Al5As4Sb (I-4)

This crystal was derived from In5As4Sb (I-4; itself made from InAs by substitution) by replacing In by Al.

Method
The geometry is from r2SCAN (our DFT code, 500 eV cutoff) under symmetry constraints. Single-point runs followed with the hybrid HSE06 (VASP). Values from PBEsol (our DFT code) follow a separate relaxation.

Computing times, on virtual CPUs of a shared AMD EPYC server
Method | k-points | One run
r2SCAN (our DFT code) | 5×5×5 | 68 s on 1 CPU
PBEsol (our DFT code) | 5×5×5 | 41 s on 1 CPU
r2SCAN+rVV10 (our DFT code) | 5×5×5 | 44 s on 1 CPU
MS0 (VASP) | 5×5×5 | not given
r2SCAN0 (VASP) | 3×3×3 | not given
HSE06 (VASP) | 3×3×3 | not given
One run is the wall time to compute the 10-atom cell from scratch, at fixed geometry with those k-points, plus any analysis of its bands, orbitals and charges, which differs between methods.

Spin-orbit coupling is left out of the properties listed below, though the crystal holds Sb. For the thermal conductivity, force constants were fitted to randomly displaced supercells, with k-meshes of their own, for the phonons' Boltzmann equation with three-phonon, four-phonon and isotope scattering. The crystal is perfect, ordered and at its 0 K volume, and conduction and scattering by electrons are left out. With r2SCAN or PBEsol, half of about 90 measured crystals came within a fifth and nine in ten within a factor of 2, not counting the softest and most anharmonic, for which no value is given. A random alloy can conduct several times less than an ordered one, and tens of times less if its masses differ widely. A learned potential lacks long-range dipole forces, and is typically 10 to 25% from DFT.

Structure
The crystal is tetragonal, I-4 (No. 82), with a = 9.130 Å, c = 5.777 Å. Its sites are As 8g (0.196, 0.100, 0.250); Al 8g (0.709, 0.105, 0.016), 2b (0, 0, 1/2); Sb 2c (0, 1/2, 1/4).

Stability
At 0 K, r2SCAN finds no imaginary vibration at the zone centre.

Properties
Property | r2SCAN | HSE06 | PBEsol
Band gap (eV) | 1.70 | 1.99 | 1.25
Formation energy (eV/atom) | −0.546 | n/a | −0.363
Volume per atom (Å³) | 24.08 | n/a | 23.99
Mean lattice thermal conductivity at 300 K (W/(m K)) | 50.1 | n/a | 36.4

In r2SCAN the gap is indirect; the valence edge is mainly As p and Sb p. r2SCAN0 typically makes a semiconductor's gap 0.7 eV too wide. The hybrid r2SCAN0 in the program VASP disagrees on the band gap, giving 2.82 eV.